Crystal record: Sc4Ni4GaSi3 (P2/m)

Sc4Ni4GaSi3 was derived from ScRuGa (Imma) by replacing Ru by Ni, then replacing 75% of the Ga by Si in an ordered pattern.

Our DFT code relaxed the cell in r2SCAN, with our DFT code's soft PAW datasets, plane waves to 500 eV, Gaussian smearing of 0.1 eV. A copy was also relaxed with the hybrid HSE06 (our DFT code) and PBEsol (our DFT code).

Computing times, on virtual CPUs of a shared AMD EPYC server
Method | k-points | One run
r2SCAN (our DFT code) | 7×7×5 | 89 s on 1 CPU
r2SCAN (VASP) | 7×7×5 | not given
PBEsol (our DFT code) | 7×7×5 | 63 s on 1 CPU
MS-B86bl (VASP) | 7×7×5 | not given
r2SCAN+rVV10 (our DFT code) | 7×7×5 | 91 s on 6 CPUs
HSE06 (our DFT code) | 7×7×5 | 64 s on 8 CPUs
One run is the wall time to compute the 12-atom cell from scratch, at fixed geometry with those k-points, plus any analysis of its bands, orbitals and charges, which differs between methods.

The properties listed below are for a state with no moment on Ni. HSE06 tends to make a metal's bands too wide and its moments too large, so a GGA is often nearer to measurement. The density of states is a broadened average over interpolated bands, and can be 20% or more from the value at the Fermi level itself.

data_Sc4Ni4GaSi3
_symmetry_space_group_name_H-M 'P2/m'
_symmetry_Int_Tables_number 10
_cell_length_a 5.013
_cell_length_b 4.989
_cell_length_c 6.825
_cell_angle_alpha 90
_cell_angle_beta 90.48
_cell_angle_gamma 90
loop_
_atom_site_label
_atom_site_fract_x
_atom_site_fract_y
_atom_site_fract_z
Sc1 0.2537 0 0.6236
Sc2 0.7506 0.5 0.1187
Si1 0 0 0
Si2 0.5 0.5 0.5
Si3 0.5 0 0
Ga1 0 0.5 0.5
Ni1 0.2582 0.2485 0.245

Property | Method and value
Formation energy (eV/atom) | r2SCAN gives −0.743, HSE06 gives −0.736, PBEsol gives −0.783
Volume per atom (Å³) | r2SCAN gives 14.23, HSE06 gives 14.28, PBEsol gives 14.02
Bulk modulus (GPa) | PBEsol gives 145
Density of states within 0.4 eV of E_F (states/eV per atom) | r2SCAN gives 0.64, HSE06 gives 0.50, PBEsol gives 0.71
Shear modulus (GPa) | PBEsol gives 82

It has no band gap in r2SCAN, and the states at the Fermi level are mainly Sc d and Ni d. It has none in HSE06 either.

At 0 K, PBEsol finds no imaginary vibration at the zone centre. Its r2SCAN energy of mixing from ScNiGa and ScNiSi in the Imma structure is +4 meV/atom.